Relaxed structures: ScZrCoSi2

In ScZrCoSi2, every Zr atom was replaced by Nb or Ta. Each began in the structure of ScZrCoSi2, and the atoms and the lattice relaxed within its symmetry.

ScZrCoSi2 (C2/m), relaxed in PBEsol (VASP):
{"group": "C2/m", "cell": {"a": 9.793, "b": 3.876, "c": 9.325, "beta": 118.51}, "sites": [["Co", "4i", 0.2246, 0.5, 0.8755], ["Sc", "4i", 0.0008, 0, 0.1719], ["Si", "4i", 0.0122, 0.5, 0.3737], ["Si", "4i", 0.1453, 0.5, 0.0701], ["Zr", "4i", 0.1851, 0, 0.6006]]}

ScZrCoSi2 (C2/m), relaxed in N12 (VASP):
{"group": "C2/m", "cell": {"a": 9.765, "b": 3.856, "c": 9.294, "beta": 118.28}, "sites": [["Co", "4i", 0.2238, 0.5, 0.8737], ["Sc", "4i", 0.0012, 0, 0.1728], ["Si", "4i", 0.0137, 0.5, 0.3753], ["Si", "4i", 0.1435, 0.5, 0.0692], ["Zr", "4i", 0.1867, 0, 0.602]]}

ScNbCoSi2 (C2/m), relaxed in PBEsol (VASP):
{"group": "C2/m", "cell": {"a": 9.499, "b": 3.849, "c": 9.108, "beta": 118.77}, "sites": [["Co", "4i", 0.2219, 0.5, 0.871], ["Nb", "4i", 0.1851, 0, 0.5943], ["Sc", "4i", 0.0042, 0, 0.1766], ["Si", "4i", 0.017, 0.5, 0.3783], ["Si", "4i", 0.1485, 0.5, 0.0764]]}

ScNbCoSi2 (C2/m), relaxed in N12 (VASP):
{"group": "C2/m", "cell": {"a": 9.49, "b": 3.836, "c": 9.098, "beta": 118.64}, "sites": [["Co", "4i", 0.2211, 0.5, 0.8689], ["Nb", "4i", 0.1864, 0, 0.5957], ["Sc", "4i", 0.0042, 0, 0.1767], ["Si", "4i", 0.0184, 0.5, 0.3794], ["Si", "4i", 0.1471, 0.5, 0.0752]]}

ScTaCoSi2 (C2/m), relaxed in PBEsol (VASP):
{"group": "C2/m", "cell": {"a": 9.448, "b": 3.856, "c": 9.054, "beta": 118.54}, "sites": [["Co", "4i", 0.222, 0.5, 0.8686], ["Sc", "4i", 0.0044, 0, 0.1768], ["Si", "4i", 0.017, 0.5, 0.3772], ["Si", "4i", 0.1485, 0.5, 0.0762], ["Ta", "4i", 0.1851, 0, 0.5925]]}

ScTaCoSi2 (C2/m), relaxed in N12 (VASP):
{"group": "C2/m", "cell": {"a": 9.426, "b": 3.849, "c": 9.048, "beta": 118.46}, "sites": [["Co", "4i", 0.221, 0.5, 0.8663], ["Sc", "4i", 0.004, 0, 0.1765], ["Si", "4i", 0.0191, 0.5, 0.3782], ["Si", "4i", 0.1476, 0.5, 0.0754], ["Ta", "4i", 0.1854, 0, 0.5937]]}

ScTaCoSi2 (C2/m), held on the lattice of ScZrCoSi2, relaxed in r2SCAN (VASP):
{"group": "C2/m", "cell": {"a": 9.857, "b": 3.902, "c": 9.394, "beta": 118.66}, "sites": [["Co", "4i", 0.221, 0.5, 0.872], ["Sc", "4i", 0.0033, 0, 0.1753], ["Si", "4i", 0.013, 0.5, 0.3775], ["Si", "4i", 0.1518, 0.5, 0.0791], ["Ta", "4i", 0.1877, 0, 0.5896]]}

ScTaCoSi2 (C2/m), held on the lattice of ScZrCoSi2, relaxed in PBEsol (VASP):
{"group": "C2/m", "cell": {"a": 9.793, "b": 3.875, "c": 9.325, "beta": 118.52}, "sites": [["Co", "4i", 0.2199, 0.5, 0.8686], ["Sc", "4i", 0.0037, 0, 0.1756], ["Si", "4i", 0.016, 0.5, 0.3782], ["Si", "4i", 0.1506, 0.5, 0.0772], ["Ta", "4i", 0.186, 0, 0.5926]]}

ScTaCoSi2 (C2/m), held on the lattice of ScZrCoSi2, relaxed in N12 (VASP):
{"group": "C2/m", "cell": {"a": 9.765, "b": 3.856, "c": 9.295, "beta": 118.29}, "sites": [["Co", "4i", 0.2188, 0.5, 0.8661], ["Sc", "4i", 0.0032, 0, 0.1754], ["Si", "4i", 0.0186, 0.5, 0.3798], ["Si", "4i", 0.1487, 0.5, 0.076], ["Ta", "4i", 0.1871, 0, 0.5946]]}
